Tetragonal Ca4AgAuCu8As6 from first principles

This crystal was built from Ca2AgCu4As3 (P-4m2) by replacing 50% of the Ag by Au in an ordered pattern.

How was it computed?
Structure relaxed by r2SCAN in the program VASP. Also run on that structure: the hybrid HSE06 (VASP). Relaxed separately: PBEsol (GPAW) and the machine-learned potential SevenNet-0.

Computing times, on virtual CPUs of a shared AMD EPYC server
Method | k-points | One run
r2SCAN (VASP) | 5×5×5 | not given
r2SCAN (GPAW) | 5×5×5 | 48 min on 8 CPUs
PBEsol (GPAW) | 5×5×5 | 6.7 min on 8 CPUs
MS-PBEl (VASP) | 5×5×5 | not given
HSE06 (VASP) | 6×6×6 | not given
SevenNet-0 | n/a | under 1 s on 1 CPU
One run is the wall time to compute the 20-atom cell from scratch, at fixed geometry with those k-points, plus any analysis of its bands, orbitals and charges, which differs between methods. HSE06 (VASP) takes its exact exchange from every second k-point along each axis.

HSE06 tends to make a metal's bands too wide and its moments too large, so a GGA is often nearer to measurement. The density of states is a broadened average over interpolated bands, and can be 20% or more from the value at the Fermi level itself. The k-mesh alone can make changes of about 3% in the density of states, so its trend here is hardly resolved.

Where are the atoms?
data_Ca4AgAuCu8As6
_symmetry_space_group_name_H-M 'I-42m'
_symmetry_Int_Tables_number 121
_cell_length_a 5.834
_cell_length_b 5.834
_cell_length_c 20.81
_cell_angle_alpha 90
_cell_angle_beta 90
_cell_angle_gamma 90
loop_
_atom_site_label
_atom_site_fract_x
_atom_site_fract_y
_atom_site_fract_z
Ca1 0.249 0.249 0.1302
Cu1 0 0.5 0.25
Cu2 0 0 0.2498
Cu3 0.2501 0.2501 0.429
As1 0 0.5 0
As2 0.2492 0.2492 0.3171
Au1 0 0 0
Ag1 0 0 0.5

What does the calculation predict?
Method | Formation energy (eV/atom) | Volume per atom (Å³) | Density of states within 0.4 eV of E_F (states/eV per atom)
r2SCAN | −0.537 | 17.71 | 0.28
HSE06 | n/a | n/a | 0.22
PBEsol | −0.474 | 17.32 | 0.30
SevenNet-0 | −0.473 | 17.97 | n/a

It has no band gap in r2SCAN. It has none in HSE06 either.

What is known of its stability?
At 0 K, SevenNet-0 finds it unstable, with imaginary vibration in a supercell of 80 atoms (down to 43i cm⁻¹).